Magnetic moments of BaLuMn4O7 (Cc)

The starting structure is that of BaLuCo4O7 (Cc), with Co replaced by Mn. With the Lu_3 pseudopotential, Lu's bonds to O and F come out up to about 1% shorter than in all-electron runs with the same functional, and volumes up to 4% smaller.

Method
VASP relaxed the atoms and the lattice in PBE+U, with PBE PAW potentials (O, Mn_pv, Ba_sv_GW, Lu_3), a 520 eV cutoff, Gaussian smearing of 0.05 eV, U = 3.9 eV on Mn d and 4×4×2 k-points along the computed cell's own vectors. r2SCAN was run once at that geometry, with no U, from the same starting spins. The spins are collinear and spin–orbit coupling is left out, so no moment has an orbital part. An atom's moment is the part within a sphere round it, so the atoms' moments needn't add up to the cell's. In a test, such moments on V to Ni lay typically 0.2 to 0.4 μB from measured ordered moments. In a test, a search of spin orders like the one below ended with antiparallel spins for three in four known antiferromagnets, and with parallel ones for seven in eight ferromagnets.

Computing times, on virtual CPUs of a shared server
Method | k-points | Work | Runs | Total CPU time
PBE+U (VASP) | 4×4×2 | 1 cell of 26 atoms, relaxed | 24 | 18 h
r2SCAN (VASP) | 4×4×2 | 1 cell of 26 atoms, fixed geometry | 1 | 1.7 h
A total includes any relaxation, mostly from another method's geometry, and further runs for band edges, spin states, other properties or references, whose cells and meshes can differ.

The PBE+U formation energy is against the pure elements, each relaxed by the same method but with no U on Mn. It includes the fitted corrections of Wang et al. (2021) that the Materials Project uses: −0.687 eV for each O and −1.668 eV for each Mn. In a test on known compounds, such values lay typically 0.05 eV per atom from measured enthalpies, and over 0.18 in one case of ten. It doesn't show whether the crystal is stable against other compounds.

Results
Net spin moment of the 26-atom cell: PBE+U gives 2.00 μB, r2SCAN gives 2.00 μB
Formation energy: PBE+U gives −2.528 eV/atom
Volume: PBE+U gives 14.50 Å³ per atom

In PBE+U the state given has antiparallel spins that don't cancel, and a gap at the computed k-points. Its spins started with sizes of 5 μB on Mn. The crystal was first relaxed from a start with parallel spins, and two other patterns of signs were then tried at that geometry. The lower lay 49 meV per atom of Mn below the first state, so it was relaxed in its turn and is the one given. The first had parallel spins, with a net moment of 38.00 μB for this cell. An order that wasn't tried may lie lower. The relaxation kept the symmetry of the atoms and their starting spins. Any distortions of under 0.02 Å were then averaged out.

Structure
The crystal is monoclinic (Cc). Its 26-atom cell in JSON:
{"lattice_angstrom": [[3.1722, -5.6552, 0.0705], [3.1722, 5.6552, 0.0705], [0.16, 0.0, 10.511]], "species": ["O", "O", "O", "O", "O", "O", "O", "O", "O", "O", "O", "O", "O", "O", "Mn", "Mn", "Mn", "Mn", "Mn", "Mn", "Mn", "Mn", "Ba", "Ba", "Lu", "Lu"], "fractional": [[0.0611, 0.5205, 0.7979], [0.5205, 0.0611, 0.2979], [0.0393, 0.5614, 0.2217], [0.5614, 0.0393, 0.7217], [0.5536, 0.4897, 0.7299], [0.4897, 0.5536, 0.2299], [0.9931, 0.9908, 0.7476], [0.9908, 0.9931, 0.2476], [0.3364, 0.1112, 0.9927], [0.1112, 0.3364, 0.4927], [0.1149, 0.7829, 0.503], [0.7829, 0.1149, 0.003], [0.6161, 0.7839, 0.5062], [0.7839, 0.6161, 0.0062], [0.989, 0.9816, 0.9438], [0.9816, 0.989, 0.4438], [0.6638, 0.8176, 0.6841], [0.8176, 0.6638, 0.1841], [0.3543, 0.1872, 0.1852], [0.1872, 0.3543, 0.6852], [0.1853, 0.8313, 0.6918], [0.8313, 0.1853, 0.1918], [0.3376, 0.687, 0.0093], [0.687, 0.3376, 0.5093], [0.3191, 0.6814, 0.3776], [0.6814, 0.3191, 0.8776]]}

Spin moments in μB, in the same order of atoms:
PBE+U: 0.00 0.00 0.00 0.00 0.01 0.01 0.02 0.02 0.05 0.05 0.00 0.00 0.02 0.02 4.51 4.51 −3.75 −3.75 4.51 4.51 −4.48 −4.48 0.00 0.00 0.00 0.00
r2SCAN: 0.00 0.00 −0.05 −0.05 −0.01 −0.01 0.02 0.02 0.10 0.10 0.00 0.00 0.00 0.00 4.36 4.36 −3.56 −3.56 4.36 4.36 −4.32 −4.32 0.00 0.00 −0.01 −0.01